Crystal record: K2OsO2F4 (C2/m)

K2OsO2F4 was derived from K2RuO2F4 (C2/m) by replacing Ru by Os.

Structure relaxed by HSE06 in the program VASP. Also run on that structure: revTPSS (VASP). Relaxed separately: r2SCAN (VASP) and the machine-learned potential MACE-MPA-0.

Computing times, on virtual CPUs of a shared Intel Xeon server
Method | k-points | One run
HSE06 (VASP) | 4×4×4 | 13 min on 16 CPUs
r2SCAN (VASP) | 5×5×5 | 3.5 min on 2 CPUs
revTPSS (VASP) | 5×5×5 | 16 min on 1 CPU
DD-r2SCANH (VASP) | 3×3×3 | 4.7 min on 8 CPUs
MACE-MPA-0 | n/a | under 1 s on 1 CPU
One run is the wall time to compute the 9-atom cell from scratch, at fixed geometry with those k-points, plus any analysis of its bands, orbitals and charges, which differs between methods. One run of DD-r2SCANH (VASP) leaves out the run for its permittivity. Semilocal runs correct the energies, forces and stresses of HSE06 (VASP) for a coarse k-mesh, and a single run's time leaves them out.

Spin-orbit coupling is left out of the properties listed below, though the crystal holds Os. The HSE06 k-mesh is coarse, which can put its gap about 0.05 eV off.

Property | Method and value
Band gap (eV) | HSE06 gives 3.22, r2SCAN gives 1.71, revTPSS gives 1.48
Formation energy (eV/atom) | HSE06 gives −2.034, r2SCAN gives −2.213
Volume per atom (Å³) | HSE06 gives 15.57, r2SCAN gives 14.72, MACE-MPA-0 gives 16.76
Bulk modulus (GPa) | MACE-MPA-0 gives 17

In HSE06 the gap is nearly direct; the valence edge is mainly Os d and F p; the conduction edge is mainly Os d and O p. In VASP, PBEsol gives a volume per atom of 14.88 Å³ (while in GPAW it gives 14.40 Å³). The hybrid DD-r2SCANH in the program VASP disagrees on the band gap, giving 5.71 eV.

At 0 K, MACE-MPA-0 finds no imaginary vibration in a supercell of 72 atoms.

Monoclinic, C2/m (No. 12), with a = 9.856 Å, b = 6.018 Å, c = 4.730 Å, β = 92.9°
O 4i (0.135, 0, 0.250)
F 8j (0.410, 0.256, 0.203)
K 4i (0.663, 0, 0.301)
Os 2a (0, 0, 0)

Os has 4 F at 1.99 and 2 O at 1.73 Å.